Crystal record: Co4Al3Ge (Pmmm)

The starting structure is a calculated one from the Alexandria database (agm006057384).

How was it computed?
We optimised the atoms and lattice with plane-wave PBEsol in VASP, keeping the symmetry. For comparison we relaxed it with the machine-learned potential PET-OMat-S.

Computing times, on virtual CPUs of a shared Intel Xeon server
Method | k-points | One run
PBEsol (VASP) | 13×9×5 | not given
r2SCAN (GPAW) | 13×9×5 | 7.9 min on 8 CPUs
TASK (VASP) | 13×9×5 | not given
PET-OMat-S | n/a | under 1 s on 1 CPU
PBEsol+DMFT (w2dynamics) | 12×10×4 | not given
One run is the wall time to compute the 8-atom cell from scratch, at fixed geometry with those k-points, plus any analysis of its bands, orbitals and charges, which differs between methods. DMFT's k-points and times are for primitive cells, which can have fewer atoms, and one run covers its bands and all the iterations of its loop.

The anisotropy is the energy with the spins across an axis, as a mean over such directions, less that with them along it. Here that axis is the orthorhombic axis of 7.99 Å. It is the spin-orbit part alone, with no dipolar or shape energy, for a perfectly ordered crystal at 0 K, from the magnetic force theorem on a finer k-mesh than the one listed (in the first method, 23×16×8). In tests on 17 metals, PBEsol gave the measured sign for 16, but came within a factor of two for only 10. Bulk Co4Al3Ge was computed with parallel spins. At its relaxed geometry under PBEsol, one antiparallel start ends about 25 meV per magnetic atom higher, and no other order was tried.

Where are the atoms?
{"space_group": "Pmmm (No. 47)", "abc_angstrom": [2.849, 3.995, 7.987], "angles": [90, 90, 90], "sites": [["Al", "1f", 0.5, 0.5, 0], ["Al", "2s", 0.5, 0, 0.2453], ["Co", "1a", 0, 0, 0], ["Co", "1c", 0, 0, 0.5], ["Co", "2r", 0, 0.5, 0.2565], ["Ge", "1h", 0.5, 0.5, 0.5]]}

What does the calculation predict?
Formation energy (eV/atom): PBEsol gives −0.522, PET-OMat-S gives −0.477
Spin moment per atom (μB): PBEsol gives 0.17
Volume per atom (Å³): PBEsol gives 11.36, PET-OMat-S gives 11.74
Magnetocrystalline anisotropy (positive for an easy axis), in meV/atom: PBEsol gives −0.001

It has no band gap in PBEsol, and the states at the Fermi level are mainly Co d. All-electron LDA in the program FLEUR disagrees on the spin moment per atom, giving 0.00 μB. Dynamical mean-field theory (PBEsol+DMFT in w2dynamics; U = 7.3 eV and J = 0.88 eV on Co d) describes the paramagnet at 600 K. Such results depend on U and J. The paramagnet is a Fermi liquid. It has a mass enhancement of 1.5 and no large unscreened d moment.

What is known of its stability?
At 0 K, PET-OMat-S finds no imaginary vibration in a supercell of 64 atoms.